Orthorhombic Ba2MgInZn2Ga4 from first principles

This crystal was built from BaMgZnGa2 (I-4m2) by replacing 50% of the Mg by In in an ordered pattern.

How was it computed?
r2SCAN: meta-GGA DFT (our DFT code), gave the structure
HSE06: hybrid DFT (our DFT code), relaxed for itself
PBEsol: plane-wave DFT (our DFT code), relaxed for itself
MACE-MPA-0: machine-learned potential, relaxed for itself

Computing times, on virtual CPUs of a shared AMD EPYC server
Method | k-points | One run
r2SCAN (our DFT code) | 5×5×5 | 1.7 min on 1 CPU
PBEsol (our DFT code) | 5×5×5 | 50 s on 1 CPU
r2SCAN+D3(BJ) (our DFT code) | 5×5×5 | 53 s on 1 CPU
OFR2 (VASP) | 5×5×5 | not given
HSE06 (our DFT code) | 5×5×5 | 1.7 min on 6 CPUs
HISS (our DFT code) | 5×5×5 | 1.8 min on 6 CPUs
MACE-MPA-0 | n/a | under 1 s on 1 CPU
One run is the wall time to compute the 10-atom cell from scratch, at fixed geometry with those k-points, plus any analysis of its bands, orbitals and charges, which differs between methods.

HSE06 tends to make a metal's bands too wide and its moments too large, so a GGA is often nearer to measurement. The density of states is a broadened average over interpolated bands, and can be 20% or more from the value at the Fermi level itself.

Where are the atoms?
The crystal is orthorhombic (C222). Its primitive cell in fractional coordinates:
a, b, c = 6.485, 6.471, 6.51 Å; α, β, γ = 119.8°, 90°, 90°
In 0.25 0.5 0.5
Mg 0.75 0 0.5
Zn 0.25 0 0.5
Zn 0.75 0.5 0.5
Ga 0.4995 0.8868 0.7692
Ga 0.0005 0.3823 0.7692
Ga 0.0005 0.6177 0.2308
Ga 0.4995 0.1132 0.2308
Ba 0.0021 0 0
Ba 0.4979 0.5 0

What is known of its stability?
At 0 K, r2SCAN finds no imaginary vibration at the zone centre. Its r2SCAN energy of mixing from BaMgZnGa2 and BaInZnGa2 in the I-4m2 structure is −12 meV/atom.

What does the calculation predict?
Property | r2SCAN | HSE06 | PBEsol | MACE-MPA-0
Formation energy (eV/atom) | −0.423 | −0.396 | −0.379 | −0.358
Volume per atom (Å³) | 23.71 | 24.10 | 22.97 | 24.44
Bulk modulus (GPa) | n/a | 46 | 50 | 40
Density of states within 0.4 eV of E_F (states/eV per atom) | 0.37 | 0.34 | 0.39 | n/a
Shear modulus (GPa) | n/a | 38 | 36 | 26
Debye temperature from elasticity (K) | n/a | 292 | 284 | 243

It has no band gap in r2SCAN. It has none in HSE06 or HISS either.